Relaxed structures from a DFT study of Na on Ti's site in SrTiO3 (Pm-3m)

They can include metastable forms and reference structures, such as a clean host or a free molecule. Learned potentials proposed many of the starting structures, and made any amorphous part.

A periodic cell (1 Na, 36 O, 12 Sr and 11 Ti atoms, charge -3), relaxed in DD-RSH-CAM:
60
Lattice="3.9067 7.8133 3.9067 3.9067 3.9067 -7.8133 -3.9067 7.8133 -3.9067" pbc="T T T"
O -1.762 9.707 -7.865
O 2.147 5.795 -7.823
Sr 0.029 7.833 -7.815
O 1.787 9.805 -7.807
Sr 0.07 11.735 -7.811
Sr 3.887 15.609 -7.828
Sr 3.939 7.813 -7.743
O 2.174 13.559 -7.623
O 3.878 9.933 -6.06
O 3.893 17.637 -6.038
O 2.027 7.827 -5.938
Ti 1.997 13.667 -5.867
O 2.038 15.624 -5.914
Ti 1.982 5.868 -5.82
O 5.719 8.004 -5.776
Ti -1.936 9.786 -5.842
Ti 1.989 9.779 -5.836
Ti 5.883 9.767 -5.831
O 5.743 15.573 -5.808
O 0.006 9.679 -5.706
O 1.819 11.697 -5.723
O 3.725 5.749 -5.613
O 3.903 13.582 -5.607
O -2.181 9.876 -4.098
Sr 0.004 3.912 -3.91
O -1.797 5.738 -3.93
O 1.685 5.961 -3.897
Sr -3.841 7.842 -3.86
Sr 3.969 7.787 -3.915
Sr -0.025 7.86 -3.869
O 2.214 9.662 -3.941
O 5.699 9.893 -3.904
Sr -0.022 11.724 -3.888
Sr 3.925 11.723 -3.884
O 1.736 13.729 -3.861
O 0.189 9.878 -2.213
O 2.073 3.923 -2.102
O 3.875 5.944 -2.123
O -1.834 7.629 -2.059
O 3.857 13.79 -2.147
Ti -1.931 5.863 -1.954
Ti 1.969 5.862 -1.954
Na -1.945 9.772 -1.951
Ti 1.936 9.776 -1.958
O 2.101 11.724 -2.037
Ti 1.983 13.682 -1.97
O 1.869 7.793 -1.893
Ti 5.859 9.777 -1.927
O 5.708 11.719 -1.882
O 1.863 15.628 -1.908
O 0.007 5.688 -1.769
O 3.951 9.648 -1.79
O -0.008 13.618 -1.778
O 2.116 5.816 -0.029
Sr 0.007 7.831 -0.048
Sr 3.911 7.813 0.007
O 1.767 9.831 -0.017
O 3.887 9.855 1.705
O 2.036 7.863 1.863
Ti 1.987 9.768 1.971

A periodic cell (1 Na, 36 O, 12 Sr and 11 Ti atoms, charge -2, net moment 1 μB), relaxed in DD-RSH-CAM:
60
Lattice="3.9067 7.8133 3.9067 3.9067 3.9067 -7.8133 -3.9067 7.8133 -3.9067" pbc="T T T"
O -1.814 9.682 -7.862
O 2.09 5.783 -7.816
Sr 0.045 7.822 -7.816
O 1.842 9.819 -7.814
Sr 0.09 11.744 -7.814
Sr 3.91 11.712 -7.783
Sr 3.931 7.792 -7.731
O 2.114 13.542 -7.63
O 1.993 7.802 -5.952
O 3.863 9.936 -5.998
O 3.904 17.7 -5.991
Ti 2 13.689 -5.871
O 2.07 15.634 -5.92
Ti 1.978 5.849 -5.834
O 5.688 8.013 -5.795
O 0.009 9.667 -5.767
Ti -1.927 9.815 -5.845
Ti 1.975 9.777 -5.83
Ti 5.871 9.77 -5.82
O 5.716 15.569 -5.809
O 3.727 5.711 -5.673
O 1.804 11.695 -5.715
O 3.897 13.565 -5.657
O -2.095 9.878 -4.092
Sr 3.999 7.76 -3.956
Sr -0.04 11.797 -3.951
Sr 0.018 3.921 -3.888
O 1.723 5.966 -3.898
Sr 0.002 7.833 -3.949
Sr -3.842 7.878 -3.862
O 2.153 9.6 -3.927
O 5.722 9.883 -3.889
Sr 3.922 11.725 -3.906
O 1.761 13.733 -3.859
O 2.107 3.928 -2.11
O 3.852 6.011 -2.073
O -1.709 7.636 -2.079
O 0.208 10.172 -2.108
O 1.955 11.632 -2.058
O 3.821 13.699 -2.104
Ti -1.888 5.872 -1.954
Ti 1.953 5.859 -1.96
Na -1.942 9.782 -1.952
Ti 1.947 13.731 -1.963
O 1.701 7.825 -1.907
Ti 2.077 9.689 -1.938
Ti 5.931 9.785 -1.934
O 5.686 11.695 -1.868
O 1.871 15.606 -1.892
O 0.01 5.604 -1.812
O 3.916 9.618 -1.822
O -0.02 13.636 -1.813
O 2.062 5.85 -0.037
O 1.84 9.785 -0.009
Sr 0.029 11.711 -0.007
O 2.063 13.518 -0.029
Sr 3.927 7.81 0.051
O 3.903 9.866 1.771
O 2.031 7.862 1.892
Ti 1.984 9.768 1.971

A periodic cell (1 Na, 36 O, 12 Sr and 11 Ti atoms, charge +1), relaxed in DD-RSH-CAM:
60
Lattice="3.9067 7.8133 3.9067 3.9067 3.9067 -7.8133 -3.9067 7.8133 -3.9067" pbc="T T T"
Na 1.937 13.73 -9.764
O 0.969 11.856 -9.608
O 2.082 11.309 -9.012
O 1.756 10.212 -8.128
O -1.785 9.875 -7.905
Sr 3.692 15.514 -7.919
O 2.263 5.898 -7.786
Sr 4.031 11.894 -7.651
O 1.981 13.723 -7.613
Sr -0.18 11.803 -7.51
O 3.901 17.294 -6.154
O 2.091 7.886 -6.027
O 3.835 9.979 -6.036
O 2.044 4.013 -5.909
Ti 1.775 5.913 -5.894
O 0.03 5.952 -5.947
O 5.63 7.995 -5.886
Ti 1.874 13.694 -5.852
Ti -2.023 9.736 -5.83
O 0.051 9.736 -5.83
Ti 5.725 9.752 -5.837
O 1.885 11.738 -5.755
Ti 5.873 13.644 -5.802
O 1.871 15.663 -5.776
Ti 1.954 9.832 -5.686
O 3.97 13.721 -5.69
O -2.093 9.731 -4.077
O -1.861 6.04 -3.962
O 2.106 5.996 -4.044
Sr 0.006 7.896 -3.899
O 2.102 9.736 -3.92
O 5.712 9.848 -3.95
Sr -0.14 11.729 -3.877
Sr 3.859 11.739 -3.875
Sr 3.754 15.661 -3.933
Sr 3.919 7.869 -3.754
O 1.911 13.67 -3.847
Ti -2.061 5.642 -2.219
O 0.024 5.89 -2.056
O 0.159 9.802 -2.089
O 1.911 15.639 -2.081
O 1.921 3.968 -1.96
O 2 7.859 -1.953
Ti 1.822 13.677 -2.034
O -1.83 3.917 -1.937
Ti 1.885 5.941 -1.886
O 3.876 5.884 -1.895
Ti 1.917 9.819 -1.862
O 3.968 9.841 -1.884
Ti 5.849 9.788 -1.934
O 2.024 11.778 -1.924
O -0.036 13.641 -1.915
Sr 0.061 3.967 -0.08
O 1.919 5.952 -0.033
Sr 3.874 7.834 -0.026
O 1.869 9.824 0.017
Sr 3.968 11.671 -0.014
O 3.917 9.789 1.743
O 1.993 7.9 1.95
Sr 3.814 7.736 3.778

A periodic cell (1 Na, 36 O, 12 Sr and 11 Ti atoms, net moment 1 μB), relaxed in DD-RSH-CAM:
60
Lattice="3.9067 7.8133 3.9067 3.9067 3.9067 -7.8133 -3.9067 7.8133 -3.9067" pbc="T T T"
Ti 1.893 9.586 -9.802
O 1.891 11.712 -9.703
O 0.741 12.288 -9.742
O -1.838 9.82 -7.861
O 1.893 9.801 -7.857
Sr 3.897 11.777 -7.807
Sr 3.814 15.574 -7.808
O 2.202 5.86 -7.747
O 2.068 13.668 -7.617
Sr -0.115 11.644 -7.549
O 3.862 10.072 -5.971
O 3.921 17.528 -5.979
O 1.898 3.978 -5.851
Ti 1.762 5.898 -5.875
O 0.017 6.058 -5.907
O 2.208 7.801 -5.885
O 5.474 8.021 -5.851
Ti 5.727 9.745 -5.865
Ti 1.958 9.786 -5.853
Ti 5.839 13.612 -5.873
Ti 1.915 13.682 -5.865
O 5.851 15.608 -5.855
Ti -2.045 9.719 -5.814
O 0.027 9.654 -5.819
O 1.8 11.713 -5.782
O 1.99 15.643 -5.811
O 3.947 13.623 -5.668
O -2.063 9.771 -4.066
O 2.062 5.907 -3.977
O -1.909 5.928 -3.893
Sr -0.011 7.898 -3.897
O 2.108 9.743 -3.937
O 5.769 9.85 -3.917
Sr -0.059 11.72 -3.933
Sr 3.839 11.705 -3.917
Sr 3.797 15.675 -3.924
Sr 3.89 7.87 -3.807
O 1.891 13.653 -3.83
O 0.198 9.935 -2.105
O 1.953 3.967 -1.978
O -0.028 5.937 -1.972
O 1.933 7.845 -1.959
Ti 1.938 9.804 -1.953
Ti 1.836 13.648 -1.98
O 1.816 15.615 -2.017
Ti 1.929 5.908 -1.931
O 3.88 5.931 -1.932
O 3.968 9.723 -1.864
Ti 5.84 9.805 -1.924
Na -1.849 9.969 -1.939
O 2.157 11.768 -1.914
O -0.03 13.521 -1.893
Sr 0 3.939 -0.062
O 1.959 5.913 -0.032
Sr 3.884 7.826 -0.04
O 1.849 9.793 0.022
Sr 3.919 11.688 -0.001
O 3.892 9.845 1.793
O 2.053 7.874 1.922
Sr 3.779 7.684 3.727

A periodic cell (36 O, 12 Sr and 12 Ti atoms), relaxed in HSE06:
60
Lattice="3.9067 7.8133 3.9067 3.9067 3.9067 -7.8133 -3.9067 7.8133 -3.9067" pbc="T T T"
Ti 1.913 9.729 -9.764
Ti 1.917 13.638 -9.758
O 2.071 5.863 -7.845
Sr 3.879 7.798 -7.803
O -1.846 9.766 -7.845
O 1.886 9.766 -7.837
Sr -0.024 11.704 -7.811
Sr 3.879 11.701 -7.803
O 2.072 13.685 -7.83
Sr 3.888 15.611 -7.809
O 3.939 9.767 -5.974
O 0.037 13.675 -5.972
O 3.939 17.584 -5.969
O 1.987 3.908 -5.893
O -1.917 7.82 -5.884
O 1.976 7.815 -5.882
Ti -1.994 9.755 -5.85
O 1.987 11.725 -5.885
Ti 1.92 13.666 -5.868
O 1.984 15.631 -5.886
Ti 1.917 5.85 -5.835
O 3.947 5.875 -5.783
Ti 5.824 9.726 -5.841
O 0.027 9.776 -5.791
Ti 1.918 9.758 -5.839
Ti 5.828 13.634 -5.83
O 3.944 13.684 -5.783
O -1.838 5.869 -3.927
O 1.883 5.854 -3.938
Sr -0.022 7.798 -3.902
Sr 3.877 7.806 -3.898
O -2.023 9.772 -3.929
O 2.067 9.772 -3.938
O 5.794 9.767 -3.942
Sr -0.016 11.711 -3.901
Sr 3.875 11.706 -3.9
Sr 7.795 11.698 -3.899
O 1.885 13.674 -3.919
Sr 3.879 15.612 -3.903
O 0.031 9.77 -2.069
O 3.95 13.669 -2.065
O -1.923 3.924 -1.986
O 1.982 3.912 -1.977
O -1.92 7.834 -1.967
O 1.989 7.818 -1.989
O -1.915 11.737 -1.981
O 1.981 11.726 -1.976
Ti 1.921 13.664 -1.954
O 0.033 5.869 -1.882
Ti 1.918 5.85 -1.925
Ti 1.908 9.755 -1.932
O 3.94 9.771 -1.889
Ti 5.823 9.762 -1.932
O 0.038 13.691 -1.881
O 2.072 5.87 -0.035
Sr 3.885 7.802 0.003
O 1.883 9.766 -0.033
Sr 3.873 11.712 0.004
O 3.936 9.774 1.835
O 1.98 7.83 1.926

A periodic cell (36 O, 12 Sr and 12 Ti atoms), relaxed in DD-RSH-CAM:
60
Lattice="3.9067 7.8133 3.9067 3.9067 3.9067 -7.8133 -3.9067 7.8133 -3.9067" pbc="T T T"
Ti 1.923 9.736 -9.764
Ti 1.921 13.647 -9.763
O 2.033 5.864 -7.848
Sr 3.879 7.809 -7.807
O -1.884 9.763 -7.844
O 1.925 9.791 -7.842
Sr -0.021 11.711 -7.806
Sr 3.882 11.708 -7.81
O 2.029 13.683 -7.832
Sr 3.886 15.614 -7.81
O 1.985 3.916 -5.878
O -1.929 7.83 -5.877
O 1.979 7.825 -5.891
Ti -1.984 9.762 -5.856
O 3.935 9.783 -5.932
O 1.981 11.735 -5.873
O 0.035 13.684 -5.929
Ti 1.922 13.671 -5.867
O 1.984 15.637 -5.887
O 3.939 17.593 -5.931
Ti 1.919 5.856 -5.843
O 3.943 5.875 -5.831
Ti 5.825 9.737 -5.843
O 0.027 9.779 -5.83
Ti 1.919 9.763 -5.847
Ti 5.829 13.64 -5.842
O 3.937 13.683 -5.83
O -1.884 5.866 -3.927
O 1.927 5.871 -3.939
Sr -0.022 7.802 -3.902
Sr 3.882 7.811 -3.896
O -1.982 9.785 -3.932
O 2.025 9.77 -3.94
O 5.834 9.787 -3.938
Sr -0.017 11.715 -3.905
Sr 3.881 11.712 -3.898
Sr 7.788 11.702 -3.906
O 1.925 13.691 -3.923
Sr 3.886 15.618 -3.906
O -1.926 3.927 -1.976
O 1.983 3.915 -1.983
O -1.925 7.839 -1.984
O 1.981 7.822 -1.976
O 0.03 9.781 -2.026
O -1.922 11.741 -1.971
O 1.981 11.732 -1.985
Ti 1.919 13.669 -1.957
O 3.942 13.683 -2.026
O 0.035 5.868 -1.924
Ti 1.923 5.852 -1.931
Ti 1.917 9.759 -1.94
O 3.939 9.774 -1.929
Ti 5.826 9.761 -1.94
O 0.031 13.687 -1.923
O 2.026 5.865 -0.03
Sr 3.879 7.805 0.001
O 1.925 9.784 -0.037
Sr 3.88 11.713 0.003
O 1.978 7.834 1.916
O 3.939 9.779 1.882

A periodic cell (1 Na, 36 O, 12 Sr and 11 Ti atoms, charge -1), relaxed in r2SCAN:
60
Lattice="3.9067 7.8133 3.9067 3.9067 3.9067 -7.8133 -3.9067 7.8133 -3.9067" pbc="T T T"
Ti 1.883 9.679 -9.785
O 1.832 11.705 -9.782
O 0.517 12.4 -9.725
Sr 3.839 11.79 -7.865
O 2.207 5.863 -7.755
O -1.802 9.819 -7.845
O 1.907 9.752 -7.823
Sr 3.833 15.581 -7.81
Sr -0.028 11.652 -7.603
O 2.104 13.685 -7.633
O 3.884 10.128 -5.974
O 3.907 17.554 -5.984
Ti 1.809 5.898 -5.865
O 0.041 6.139 -5.894
O 2.327 7.791 -5.872
Ti 5.751 9.757 -5.872
Ti 5.847 13.632 -5.865
Ti 1.93 13.676 -5.852
O 5.462 8.005 -5.844
O 0.051 9.592 -5.812
Ti -2.019 9.739 -5.843
Ti 1.975 9.748 -5.849
O 1.784 11.713 -5.774
O 2.032 15.643 -5.807
O 5.819 15.618 -5.843
O 3.951 13.585 -5.656
O -2.003 9.847 -4.066
O 2.083 5.902 -3.96
Sr -0.002 3.905 -3.899
O -1.886 5.845 -3.924
O 2.13 9.729 -3.922
O 5.772 9.845 -3.908
Sr -0.072 11.721 -3.927
Sr 3.873 11.706 -3.922
Sr 3.84 15.667 -3.941
Sr 3.925 7.837 -3.813
Sr -0.12 7.922 -3.84
O 1.922 13.674 -3.841
O 0.168 9.992 -2.091
O 1.983 3.973 -1.998
O -0.033 5.944 -1.974
Ti 1.941 5.904 -1.955
O 1.884 7.849 -1.958
Ti 1.944 9.799 -1.96
O 2.231 11.757 -1.955
Ti 1.866 13.642 -1.967
O 1.795 15.618 -1.989
O 3.893 5.974 -1.926
Ti 5.838 9.806 -1.929
Na -1.908 9.921 -1.944
O 5.689 11.782 -1.944
O -0.015 13.472 -1.904
O 3.956 9.655 -1.832
Sr 0.017 3.931 -0.074
O 1.979 5.903 -0.03
Sr 3.887 7.82 -0.023
O 1.843 9.805 0.018
O 3.909 9.888 1.784
O 2.126 7.867 1.924
Sr 3.863 7.714 3.78
